Relaxed structures: VO2

The crystal structure of VO2 was changed from fluorite to anatase or rutile. The composition was held, and the atoms and the lattice relaxed within each structure's symmetry.

VO2 (Fm-3m), spin-polarized, unstable to distortion according to a learned potential, relaxed in PBEsol (GPAW):
{"group": "Fm-3m", "cell": {"a": 4.712}, "sites": [["O", "8c", 0.25, 0.25, 0.25], ["V", "4a", 0, 0, 0]]}

VO2 (Fm-3m), spin-polarized, unstable to distortion according to a learned potential, relaxed in BEEF-vdW (VASP):
{"group": "Fm-3m", "cell": {"a": 4.768}, "sites": [["O", "8c", 0.25, 0.25, 0.25], ["V", "4a", 0, 0, 0]]}

VO2 (I41/amd), spin-polarized, unstable to distortion according to a learned potential, relaxed in PBEsol (GPAW):
{"group": "I4_1/amd", "origin": 2, "cell": {"a": 3.749, "c": 9.161}, "sites": [["O", "8e", 0, 0.25, 0.0851], ["V", "4a", 0, 0.25, 0.875]]}

VO2 (I41/amd), spin-polarized, unstable to distortion according to a learned potential, relaxed in BEEF-vdW (VASP):
{"group": "I4_1/amd", "origin": 2, "cell": {"a": 3.789, "c": 9.312}, "sites": [["O", "8e", 0, 0.25, 0.0831], ["V", "4a", 0, 0.25, 0.875]]}
